Relaxed structures: In6AlSb7

One point defect at a time was put into In6AlSb7: In vacancy (site 2 of 3); Sb vacancy (site 4 of 4). The perfect cell has 28 atoms. Its lattice was held, and the atoms relaxed.

A neutral In vacancy (site 2 of 3) in In6AlSb7 (I-4m2), 28-atom cell, relaxed in r2SCAN:
27
Lattice="4.5994 4.5994 0 4.5994 -4.5994 0 -2.2997 -2.2997 -22.7146" pbc="T T T"
Sb 2.297 -4.593 -21.331
Sb 2.303 -0.006 -21.331
In 0 0 -19.643
In 4.599 0 -19.633
Sb -0.003 -2.296 -17.958
Sb 4.602 -2.304 -17.958
In 2.3 -2.3 -16.277
In 2.3 2.3 -16.271
Sb 2.283 -4.597 -14.594
Sb 2.317 -0.002 -14.594
In 0 0 -12.939
In 4.599 0 -12.871
Sb 0.001 -2.269 -11.231
Sb 4.598 -2.331 -11.231
In 2.3 -2.3 -9.506
In 2.3 2.3 -9.52
Sb 2.508 0.002 -7.829
Sb 6.691 -0.002 -7.829
In 0 0 -6.434
Sb 4.599 -2.125 -4.975
Sb 4.599 2.125 -4.975
In 2.3 -2.3 -3.304
In 2.3 2.3 -3.299
Sb 2.28 0 -1.574
Sb 6.919 0 -1.574
Al 0 0 -0.087
Al 4.599 0 -0.115

A neutral In vacancy (site 2 of 3) in In6AlSb7 (I-4m2), 28-atom cell, relaxed in PBEsol:
27
Lattice="4.5794 4.5794 0 4.5794 -4.5794 0 -2.2897 -2.2897 -22.5594" pbc="T T T"
Sb 2.284 -4.565 -21.249
Sb 2.295 -0.014 -21.249
In 0 0 -19.545
In 4.579 0 -19.526
Sb -0.005 -2.281 -17.834
Sb 4.584 -2.298 -17.834
In 2.29 -2.29 -16.135
In 2.29 2.29 -16.125
Sb 2.257 -4.576 -14.424
Sb 2.322 -0.003 -14.424
In 0 0 -12.783
In 4.579 0 -12.653
Sb 4.583 -2.349 -11.006
Sb -0.004 -2.231 -11.006
In 2.29 -2.29 -9.288
In 2.29 2.29 -9.261
Sb 2.71 -0.018 -7.531
Sb 6.449 0.018 -7.531
In 0 0 -6.385
Sb 4.558 -1.917 -5.197
Sb 4.601 1.917 -5.197
In 2.29 2.29 -3.471
In 2.29 -2.29 -3.433
Sb 2.25 0.008 -1.711
Sb 6.908 -0.008 -1.711
Al 0 0 -0.167
Al 4.579 0 -0.234

A neutral Sb vacancy (site 4 of 4) in In6AlSb7 (I-4m2), 28-atom cell, relaxed in r2SCAN:
27
Lattice="4.5994 4.5994 0 4.5994 -4.5994 0 -2.2997 -2.2997 -22.7146" pbc="T T T"
Al 2.285 -2.325 -22.7
Al 6.884 -2.314 -22.694
Sb 2.267 -4.597 -21.198
Sb 2.301 0 -21.208
In 4.586 -4.518 -19.537
In 4.581 0.084 -19.463
Sb -0.018 -2.159 -17.8
Sb 4.583 -2.234 -17.811
In 2.289 -2.137 -16.109
In 6.874 -2.139 -16.105
Sb 2.001 -4.413 -14.379
Sb 2.563 0.184 -14.376
In 4.581 -3.918 -13.468
In 4.585 0.754 -12.055
Sb 4.583 -2.107 -11.354
In 2.131 -2.686 -9.987
In 2.439 1.92 -9.998
Sb 6.945 -0.355 -8.263
Sb 2.229 -0.345 -8.271
In 4.584 -0.25 -6.622
In -0.008 -0.138 -6.512
Sb 4.589 2.102 -4.908
Sb 4.583 -2.448 -4.827
In 2.256 -2.395 -3.174
In 2.316 2.205 -3.184
Sb 2.281 -0.07 -1.471
Sb 6.888 -0.08 -1.471

A neutral Sb vacancy (site 4 of 4) in In6AlSb7 (I-4m2), 28-atom cell, relaxed in PBEsol:
27
Lattice="4.5794 4.5794 0 4.5794 -4.5794 0 -2.2897 -2.2897 -22.5594" pbc="T T T"
Al 2.275 -2.315 -22.542
Al 6.854 -2.303 -22.535
Sb 2.297 -0.002 -21.051
Sb 2.252 -4.578 -21.04
In 4.567 -4.502 -19.395
In 4.561 0.085 -19.304
Sb 4.564 -2.233 -17.671
Sb -0.018 -2.146 -17.653
In 6.84 -2.153 -15.964
In 2.284 -2.149 -15.971
Sb 1.958 -4.413 -14.251
Sb 2.584 0.162 -14.242
In 4.56 -3.895 -13.405
In 4.568 0.802 -11.936
Sb 4.56 -2.059 -11.311
In 2.42 1.909 -9.96
In 2.13 -2.678 -9.941
Sb 6.916 -0.362 -8.23
Sb 2.218 -0.347 -8.24
In 4.564 -0.243 -6.6
In -0.008 -0.128 -6.484
Sb 4.57 2.095 -4.895
Sb 4.562 -2.429 -4.807
In 2.244 -2.385 -3.16
In 2.309 2.194 -3.175
Sb 2.27 -0.071 -1.467
Sb 6.859 -0.084 -1.468
